Monoclinic Si5GeP6 from first principles

Si5GeP6 was built from SiP (R-3m) by replacing 16.7% of the Si by Ge in an ordered pattern.

The geometry is from r2SCAN+D3(BJ) (our DFT code, 500 eV cutoff) under symmetry constraints. Single-point runs followed with G0W0@PBEsol (VASP). Values from rVV10 (our DFT code) follow a separate relaxation.

Computing times, on virtual CPUs of a shared AMD EPYC server
Method | k-points | One run
r2SCAN+D3(BJ) (our DFT code) | 6×6×4 | 1.9 min on 1 CPU
rVV10 (our DFT code) | 6×6×4 | 66 s on 1 CPU
HSE06+D3(BJ) (our DFT code) | 6×6×4 | 1.8 min on 4 CPUs
G0W0@PBEsol (VASP) | 3×3×2 | not given
evGW0@PBEsol (VASP) | 3×3×2 | not given
One run is the wall time to compute the 12-atom cell from scratch, at fixed geometry with those k-points, plus any analysis of its bands, orbitals and charges, which differs between methods.

The G0W0@PBEsol k-mesh misses a band edge, which was reached by a step of 0.31 eV along the r2SCAN+D3(BJ) bands. The formation energy's elemental references include orthorhombic P.

The crystal is monoclinic (Cm). Its primitive cell in fractional coordinates:
a, b, c = 6.123, 6.123, 7.839 Å; α, β, γ = 105.1°, 97.48°, 60°
Ge 0 0.9493 0.8485
Si 0.3333 0.2817 0.8449
Si 0.6667 0.615 0.8449
Si 0.6668 0.7178 0.1533
Si 0 0.0538 0.1616
Si 0.3332 0.3846 0.1533
P 0 0.7597 0.2858
P 0.3357 0.0951 0.2852
P 0.6643 0.4307 0.2852
P 0.6589 0.9042 0.7124
P 0 0.245 0.7124
P 0.3411 0.5631 0.7124

Method | Band gap (eV) | Formation energy (eV/atom) | Volume per atom (Å³) | Bulk modulus (GPa)
r2SCAN+D3(BJ) | 0.60 | −0.141 | 20.48 | n/a
G0W0@PBEsol | 0.98 | n/a | n/a | n/a
rVV10 | 0.29 | −0.115 | 21.24 | 43

In r2SCAN+D3(BJ) the gap is indirect; the valence edge is mainly P p; the conduction edge is mainly Si p and P p. The self-consistent evGW0@PBEsol in the program VASP gives a band gap of 1.00 eV.

At 0 K, r2SCAN+D3(BJ) finds no imaginary vibration at the zone centre.